Relaxed structures: MgNbPt2

In MgNbPt2, every Mg atom was replaced by Li, Cd or In. Each began in the structure of MgNbPt2, and the atoms and the lattice relaxed within its symmetry.

MgNbPt2 (P4/mmm), relaxed in PBEsol (VASP):
{"group": "P4/mmm", "cell": {"a": 2.856, "c": 7.641}, "sites": [["Mg", "1a", 0, 0, 0], ["Nb", "1b", 0, 0, 0.5], ["Pt", "2h", 0.5, 0.5, 0.2472]]}

MgNbPt2 (P4/mmm), relaxed in TPSS (VASP):
{"group": "P4/mmm", "cell": {"a": 2.886, "c": 7.687}, "sites": [["Mg", "1a", 0, 0, 0], ["Nb", "1b", 0, 0, 0.5], ["Pt", "2h", 0.5, 0.5, 0.2453]]}

MgNbPt2 (P4/mmm), relaxed in SCAN+rVV10 (VASP):
{"group": "P4/mmm", "cell": {"a": 2.839, "c": 7.559}, "sites": [["Mg", "1a", 0, 0, 0], ["Nb", "1b", 0, 0, 0.5], ["Pt", "2h", 0.5, 0.5, 0.2437]]}

LiNbPt2 (P4/mmm), relaxed in PBEsol (VASP):
{"group": "P4/mmm", "cell": {"a": 2.863, "c": 6.906}, "sites": [["Li", "1a", 0, 0, 0], ["Nb", "1b", 0, 0, 0.5], ["Pt", "2h", 0.5, 0.5, 0.227]]}

LiNbPt2 (P4/mmm), relaxed in TPSS (VASP):
{"group": "P4/mmm", "cell": {"a": 2.893, "c": 6.964}, "sites": [["Li", "1a", 0, 0, 0], ["Nb", "1b", 0, 0, 0.5], ["Pt", "2h", 0.5, 0.5, 0.2253]]}

LiNbPt2 (P4/mmm), relaxed in SCAN+rVV10 (VASP):
{"group": "P4/mmm", "cell": {"a": 2.846, "c": 6.849}, "sites": [["Li", "1a", 0, 0, 0], ["Nb", "1b", 0, 0, 0.5], ["Pt", "2h", 0.5, 0.5, 0.2246]]}

CdNbPt2 (P4/mmm), relaxed in r2SCAN (VASP):
{"group": "P4/mmm", "cell": {"a": 2.882, "c": 8.039}, "sites": [["Cd", "1a", 0, 0, 0], ["Nb", "1b", 0, 0, 0.5], ["Pt", "2h", 0.5, 0.5, 0.2619]]}

CdNbPt2 (P4/mmm), relaxed in PBEsol (VASP):
{"group": "P4/mmm", "cell": {"a": 2.857, "c": 7.994}, "sites": [["Cd", "1a", 0, 0, 0], ["Nb", "1b", 0, 0, 0.5], ["Pt", "2h", 0.5, 0.5, 0.2618]]}

CdNbPt2 (P4/mmm), relaxed in TPSS (VASP):
{"group": "P4/mmm", "cell": {"a": 2.887, "c": 8.042}, "sites": [["Cd", "1a", 0, 0, 0], ["Nb", "1b", 0, 0, 0.5], ["Pt", "2h", 0.5, 0.5, 0.2599]]}

CdNbPt2 (P4/mmm), relaxed in SCAN+rVV10 (VASP):
{"group": "P4/mmm", "cell": {"a": 2.846, "c": 7.982}, "sites": [["Cd", "1a", 0, 0, 0], ["Nb", "1b", 0, 0, 0.5], ["Pt", "2h", 0.5, 0.5, 0.2618]]}

InNbPt2 (P4/mmm), relaxed in PBEsol (VASP):
{"group": "P4/mmm", "cell": {"a": 2.885, "c": 7.973}, "sites": [["In", "1a", 0, 0, 0], ["Nb", "1b", 0, 0, 0.5], ["Pt", "2h", 0.5, 0.5, 0.2599]]}

InNbPt2 (P4/mmm), relaxed in TPSS (VASP):
{"group": "P4/mmm", "cell": {"a": 2.92, "c": 7.989}, "sites": [["In", "1a", 0, 0, 0], ["Nb", "1b", 0, 0, 0.5], ["Pt", "2h", 0.5, 0.5, 0.2576]]}

InNbPt2 (P4/mmm), relaxed in SCAN+rVV10 (VASP):
{"group": "P4/mmm", "cell": {"a": 2.862, "c": 7.99}, "sites": [["In", "1a", 0, 0, 0], ["Nb", "1b", 0, 0, 0.5], ["Pt", "2h", 0.5, 0.5, 0.2588]]}

CdNbPt2 (P4/mmm), held on the lattice of MgNbPt2, relaxed in r2SCAN (VASP):
{"group": "P4/mmm", "cell": {"a": 2.879, "c": 7.622}, "sites": [["Cd", "1a", 0, 0, 0], ["Nb", "1b", 0, 0, 0.5], ["Pt", "2h", 0.5, 0.5, 0.2565]]}

CdNbPt2 (P4/mmm), held on the lattice of MgNbPt2, relaxed in PBEsol (VASP):
{"group": "P4/mmm", "cell": {"a": 2.856, "c": 7.641}, "sites": [["Cd", "1a", 0, 0, 0], ["Nb", "1b", 0, 0, 0.5], ["Pt", "2h", 0.5, 0.5, 0.2574]]}

CdNbPt2 (P4/mmm), held on the lattice of MgNbPt2, relaxed in TPSS (VASP):
{"group": "P4/mmm", "cell": {"a": 2.886, "c": 7.687}, "sites": [["Cd", "1a", 0, 0, 0], ["Nb", "1b", 0, 0, 0.5], ["Pt", "2h", 0.5, 0.5, 0.2556]]}

CdNbPt2 (P4/mmm), held on the lattice of MgNbPt2, relaxed in SCAN+rVV10 (VASP):
{"group": "P4/mmm", "cell": {"a": 2.839, "c": 7.559}, "sites": [["Cd", "1a", 0, 0, 0], ["Nb", "1b", 0, 0, 0.5], ["Pt", "2h", 0.5, 0.5, 0.2564]]}
